Orthorhombic VMoSi4 from first principles

This crystal was built from MoGe2 (I4/mmm) by making a 2 + 2 superlattice of Mo and V (110) planes, then replacing Ge by Si.

Method
Structure relaxed by r2SCAN in our DFT code. Relaxed separately: the hybrid HSE06 (our DFT code), PBEsol (our DFT code) and the machine-learned potential PET-OMat-S.

Computing times, on virtual CPUs of a shared AMD EPYC server
Method | k-points | One run
r2SCAN (our DFT code) | 7×7×3 | 35 s on 1 CPU
r2SCAN (GPAW) | 7×7×3 | not given
PBEsol (our DFT code) | 7×7×3 | 26 s on 1 CPU
rSCAN (VASP) | 7×7×3 | not given
HSE06 (our DFT code) | 7×7×3 | 95 s on 2 CPUs
PET-OMat-S | n/a | under 1 s on 1 CPU
One run is the wall time to compute the 12-atom cell from scratch, at fixed geometry with those k-points, plus any analysis of its bands, orbitals and charges, which differs between methods.

HSE06 tends to make a metal's bands too wide and its moments too large, so a GGA is often nearer to measurement. The density of states is a broadened average over interpolated bands, and can be 20% or more from the value at the Fermi level itself.

Structure
data_VMoSi4
_symmetry_space_group_name_H-M 'Cmme'
_symmetry_Int_Tables_number 67
_cell_length_a 4.475
_cell_length_b 7.792
_cell_length_c 8.933
_cell_angle_alpha 90
_cell_angle_beta 90
_cell_angle_gamma 90
loop_
_atom_site_label
_atom_site_fract_x
_atom_site_fract_y
_atom_site_fract_z
Si1 0 0.0849 0.1219
Si2 0 0.0846 0.6289
V1 0 0.75 0.1231
Mo1 0 0.25 0.3746

Properties
Property | Method and value
Formation energy (eV/atom) | r2SCAN gives −0.430, HSE06 gives −0.498, PBEsol gives −0.565, PET-OMat-S gives −0.454
Volume per atom (Å³) | r2SCAN gives 12.98, HSE06 gives 12.86, PBEsol gives 12.91, PET-OMat-S gives 13.25
Bulk modulus (GPa) | r2SCAN gives 202, HSE06 gives 212, PBEsol gives 202, PET-OMat-S gives 187
Density of states within 0.4 eV of E_F (states/eV per atom) | r2SCAN gives 0.30, HSE06 gives 0.26, PBEsol gives 0.32
Shear modulus (GPa) | r2SCAN gives 160, PBEsol gives 157, PET-OMat-S gives 140
Debye temperature from elasticity (K) | r2SCAN gives 752, PBEsol gives 744, PET-OMat-S gives 705

It has no band gap in r2SCAN, and the states at the Fermi level are mainly V d and Mo d. It has none in HSE06 either.

Stability
At 0 K, PBEsol finds no imaginary vibration at the zone centre.